PbCd3S3Te (R3m)

The starting structure is that of CdS (F-43m), with 1/4 of the Cd replaced by Pb and 1/4 of the S replaced by Te in one ordered arrangement.

The geometry is from r2SCAN (VASP, 450 eV cutoff) under symmetry constraints. Single-point runs followed with the hybrid HSE06 (VASP). Values from PBEsol (VASP) follow a separate relaxation.

Computing times, on virtual CPUs of a shared Intel Xeon server
Method | k-points | One run
r2SCAN (VASP) | 7×7×7 | 5 min on 4 CPUs
PBEsol (VASP) | 7×7×7 | 3.1 min on 1 CPU
HLE17 (VASP) | 7×7×7 | 4 min on 2 CPUs
HSE06 (VASP) | 4×4×4 | 5.5 min on 16 CPUs
One run is the wall time to compute the 8-atom cell from scratch, at fixed geometry with those k-points, plus any analysis of its bands, orbitals and charges, which differs between methods. Semilocal runs correct the energies, forces and stresses of HSE06 (VASP) for a coarse k-mesh, and a single run's time leaves them out.

A machine-learned potential finds that this structure, once disturbed, distorts and gains at least 39 meV per atom. Spin-orbit coupling is left out of the properties listed below, though the crystal holds Pb and Te. The formation energy's elemental references include the S8 molecule. The HSE06 k-mesh is coarse, which can put its gap about 0.1 eV off.

The crystal is trigonal (R3m). Its primitive cell in fractional coordinates:
a, b, c = 4.234, 4.234, 15.378 Å; α, β, γ = 97.91°, 97.91°, 60°
S 0.9445 0.9445 0.8334
S 0.4248 0.4248 0.2745
S 0.6842 0.6842 0.0525
Cd 0.0019 0.0019 0.0056
Cd 0.2622 0.2622 0.7865
Cd 0.7414 0.7414 0.2241
Te 0.1984 0.1984 0.5953
Pb 0.4927 0.4927 0.478

Property | Method and value
Band gap (eV) | r2SCAN gives 1.21, HSE06 gives 1.63, PBEsol gives 0.78
Formation energy (eV/atom) | r2SCAN gives −0.619, PBEsol gives −0.449
Volume per atom (Å³) | r2SCAN gives 29.47, PBEsol gives 28.60
Harmonic-mean electron mass (m_e) | r2SCAN gives 0.180, PBEsol gives 0.145
Harmonic-mean hole mass (m_e) | r2SCAN gives 0.57, PBEsol gives 0.49

In r2SCAN the gap is indirect; the valence edge is mainly S p and Te p; the conduction edge is mainly Cd s and S s.

At 0 K, the machine-learned potential MACE-MPA-0 finds a vibration that is very soft or unstable.